Relaxed structures: SrCu2Sb2

One point defect at a time was put into SrCu2Sb2: Cu vacancy (5-fold site); Cu vacancy (4-fold site); Cu-on-Sb antisite (4-fold site). The perfect cell has 30 atoms. Its lattice was held, and the atoms relaxed.

A neutral Cu-on-Sb antisite (4-fold site) in SrCu2Sb2 (P4/nmm), 30-atom cell, relaxed in PBEsol (VASP):
30
Lattice="4.5239 4.5239 0 -9.0479 4.5239 0 0 0 10.6623" pbc="T T T"
Cu -0.004 0.006 0
Cu 2.254 2.256 -0.001
Cu -4.468 4.548 0.015
Cu -2.281 6.714 0.011
Sb -0.029 2.289 1.344
Sb -4.554 2.287 1.407
Sb -4.548 6.807 1.401
Sr -6.808 4.542 2.537
Sr -2.273 4.53 2.621
Sr 2.249 4.533 2.556
Cu 0.019 2.212 3.888
Cu -4.543 2.272 3.979
Cu -4.606 6.889 3.956
Sb 0.041 0.048 5.33
Sb -2.266 2.248 5.326
Cu 2.21 2.217 5.331
Sb 0.172 4.345 5.334
Sb -4.709 4.702 5.327
Sb -2.283 6.789 5.335
Cu -2.257 4.512 6.682
Cu 2.359 4.45 6.706
Cu -6.843 4.549 6.772
Sr -0.001 6.78 8.04
Sr 0.01 2.245 8.124
Sr -4.522 6.778 8.105
Sb -6.768 4.498 9.316
Sb -2.246 4.497 9.255
Sb 2.274 4.503 9.26
Cu 0.013 4.591 10.646
Cu -2.335 2.244 10.65
